Trigonal BaH2CdO2Cl2 from first principles

BaH2CdO2Cl2 was derived from CaH2CdO2Cl2 (P3m1) by replacing Ca by Mg, then replacing Mg by Ba.

The geometry is from HSE06 (our DFT code, 420 eV cutoff) under symmetry constraints. Single-point runs followed with G0W0@HSE06 (VASP). Values from r2SCAN (our DFT code) follow a separate relaxation.

Computing times, on virtual CPUs of a shared AMD EPYC server
Method | k-points | One run
HSE06 (our DFT code) | 8×8×2 | 69 s on 2 CPUs
r2SCAN (our DFT code) | 8×8×2 | 34 s on 1 CPU
TPSS (VASP) | 8×8×2 | not given
mBEEF (VASP) | 8×8×2 | not given
G0W0@HSE06 (VASP) | 4×4×2 | not given
evGW0@r2SCAN (VASP) | 4×4×2 | not given
G0W0+BSE (VASP) | 8×8×2 | not given
One run is the wall time to compute the 8-atom cell from scratch, at fixed geometry with those k-points, plus any analysis of its bands, orbitals and charges, which differs between methods. The time of a method with +BSE in its name includes its semilocal bands and screening, but not the run whose gap it borrows.

A machine-learned potential finds that this structure, once disturbed, distorts and gains at least 22 meV per atom. The G0W0@HSE06 gap is rough, as its basis and k-mesh aren't fully converged.

Property | HSE06 | G0W0@HSE06 | r2SCAN
Band gap (eV) | 4.36 | 5.42 | 3.52
Formation energy (eV/atom) | −1.628 | n/a | −1.727
Volume per atom (Å³) | 18.24 | n/a | 18.00
Harmonic-mean electron mass (m_e) | n/a | n/a | 0.468
Harmonic-mean hole mass (m_e) | n/a | n/a | 2.85
Highest TO phonon at Γ (cm⁻¹) | 3811 | n/a | 3756

In HSE06 the gap is indirect. The self-consistent evGW0@r2SCAN in the program VASP gives a band gap of 5.21 eV. The hybrid revM06 in the program VASP has no result, as it failed a test of convergence. Excitons were added by the Bethe-Salpeter equation (G0W0+BSE, in VASP), on r2SCAN bands moved rigidly to the gap of G0W0@HSE06. In tests, such excitons' binding energies lay 10 to 90% above those of published calculations. The ions are held still. In a polar crystal their screening weakens the real binding, at times severalfold if it is well under 1 eV. The equation's k-mesh and limited bands can put its refractive index 5% off, or 10% near the absorption edge. Too narrow a borrowed gap puts the excitons too low by as much, and an index too high. In G0W0+BSE, the lowest direct exciton's binding energy is 1.01 eV, the lowest bright exciton's energy is 4.66 eV and the mean refractive index at 589 nm is 1.81. The binding energy counts from the smallest direct gap, and that exciton is bright. The cohesive energies that follow leave out zero-point motion and spin-orbit coupling. Auxiliary-field quantum Monte Carlo (AFQMC, in our DFT code with VASP) gives a cohesive energy of 3.69 ± 0.10 eV/atom at the HSE06 geometry, while PBEsol gives 3.82, r2SCAN gives 3.72, Hartree-Fock gives 2.53 and the RPA on Hartree-Fock's orbitals gives 3.46.

At 0 K, HSE06 finds no imaginary vibration at the zone centre, though the machine-learned potential MACE-MPA-0 finds almost no stiffness against one strain.

Trigonal, P3m1 (No. 156), with a = 4.088 Å, c = 10.082 Å
H 1a (0, 0, 0.1923), 1a (0, 0, 0.6518)
O 1a (0, 0, 0.0967), 1a (0, 0, 0.5562)
Cl 1b (1/3, 2/3, 0.3434), 1c (2/3, 1/3, 0.7990)
Ba 1b (1/3, 2/3, 0.0067)
Cd 1c (2/3, 1/3, 0.5035)